Crystal record: LiSrLaSn3O9 (P3m1)

LiSrLaSn3O9 was built from LiSrLaTi3O9 (P3m1) by replacing Ti by Sn.

The geometry is from PBE (VASP, 520 eV cutoff) under symmetry constraints. Values from the machine-learned potential SevenNet-0 follow a separate relaxation.

Computing times, on virtual CPUs of a shared server
Method | k-points | One run
PBE (VASP) | 7×7×5 | 3.8 min on 2 CPUs
SevenNet-0 | n/a | under 1 s on 1 CPU
One run is the wall time to compute the 15-atom cell from scratch, at fixed geometry with those k-points, plus any analysis of its bands, orbitals and charges, which differs between methods.

A machine-learned potential finds that this structure, once disturbed, distorts and gains at least 50 meV per atom.

data_LiSrLaSn3O9
_symmetry_space_group_name_H-M 'P3m1'
_symmetry_Int_Tables_number 156
_cell_length_a 5.782
_cell_length_b 5.782
_cell_length_c 7.106
_cell_angle_alpha 90
_cell_angle_beta 90
_cell_angle_gamma 120
loop_
_atom_site_label
_atom_site_fract_x
_atom_site_fract_y
_atom_site_fract_z
Li1 0.3333 0.6667 0.8746
O1 0.1704 0.3407 0.6777
O2 0.3358 0.1679 0.0039
O3 0.5139 0.0277 0.3659
Sn1 0.3333 0.6667 0.4919
Sn2 0 0 0.8442
Sn3 0.6667 0.3333 0.1649
Sr1 0 0 0.3181
La1 0.6667 0.3333 0.6639

At 0 K, SevenNet-0 finds it unstable, with imaginary vibration at the zone centre (down to 172i cm⁻¹).

Property | PBE | SevenNet-0
Band gap (eV) | 1.02 | n/a
Formation energy (eV/atom) | −2.070 | −2.101
Volume per atom (Å³) | 13.71 | 13.74
Harmonic-mean electron mass (m_e) | 0.201 | n/a
Harmonic-mean hole mass (m_e) | 1.41 | n/a

In PBE the gap is indirect; the valence edge is mainly O p; the conduction edge is mainly Sn s and O s. Local-orbital PBEsol in the program SIESTA disagrees on the band gap, giving 0.61 eV.